Relaxed structures: TiTaC

The amount of Sc in TiTaC was varied, by putting it in place of one Ta atom in cells of 48 and 12 atoms. In each cell the atoms and the lattice relaxed.

Sc substituting for Ta in TiTaC (Imma), 6.25% Sc, relaxed in PBEsol:
48
Lattice="6.0935 -6.1354 0.0022 6.0935 6.1354 0.0022 -6.0904 0 8.5172" pbc="T T T"
Ta 7.596 -4.602 0.005
Ta 7.608 -1.535 0.008
C 6.096 0.001 0.012
Ta 4.585 1.534 0.004
Ta 7.604 1.534 0.036
C 6.096 3.067 0.012
Ta 7.608 4.603 0.008
Ti 3.042 -3.017 2.13
Ti 6.076 -3.007 2.091
C 1.526 -1.519 2.136
C 4.573 -1.538 2.128
C 7.62 -1.548 2.138
Ti -0.018 -0.061 2.089
Ti 3.065 -0.059 2.146
Ti 6.096 -0.053 2.133
Ti 9.136 -0.051 2.132
Ti 3.065 3.127 2.146
Ti 6.096 3.12 2.133
C 4.573 4.606 2.128
Sc 1.496 1.534 4.219
Ta 1.527 -4.602 4.267
Ta 4.515 -4.602 4.27
C 3.041 -3.068 4.265
Ta 4.589 -1.572 4.253
Ta -1.505 -1.495 4.251
Ta 1.562 -1.533 4.26
C 3.076 -0.026 4.259
C 9.135 0.001 4.267
Ta 4.538 1.534 4.268
C 3.076 3.094 4.259
Ta 1.562 4.601 4.26
C 1.519 -4.602 6.39
Ti -0.004 -3.117 6.39
Ti 3.049 -3.12 6.398
Ti 6.09 0.05 6.392
Ti -3.045 0.052 6.396
Ti 0.017 0.059 6.416
Ti 3.04 0.058 6.373
C -1.511 1.534 6.391
C 1.525 1.534 6.425
C 4.566 1.534 6.386
Ti 0.017 3.009 6.416
Ti 3.04 3.01 6.373
C -0.003 -3.064 8.505
Ta -1.512 -1.527 8.514
C 6.091 -0.004 8.507
Ta 4.576 1.534 8.506
Ta -1.512 4.595 8.514

Sc substituting for Ta in TiTaC (Imma), 25% Sc, relaxed in PBEsol:
12
Lattice="-3.0646 3.0858 4.2931 3.0688 -3.0858 4.2958 3.0646 3.0858 -4.2931" pbc="T T T"
Ti 3.041 2.994 -2.191
C 1.531 1.543 -2.12
C 0.016 0.021 -0.003
Ta 1.561 1.543 0.02
C 0.016 3.065 -0.003
Ta 1.449 4.629 0.029
Ti -0.023 3.177 2.103
C 1.544 -1.543 2.157
Ti 3.09 -0.08 2.182
Sc 1.494 1.543 4.248
Ta 1.601 -1.543 4.286
Ti 0.025 0.08 6.475
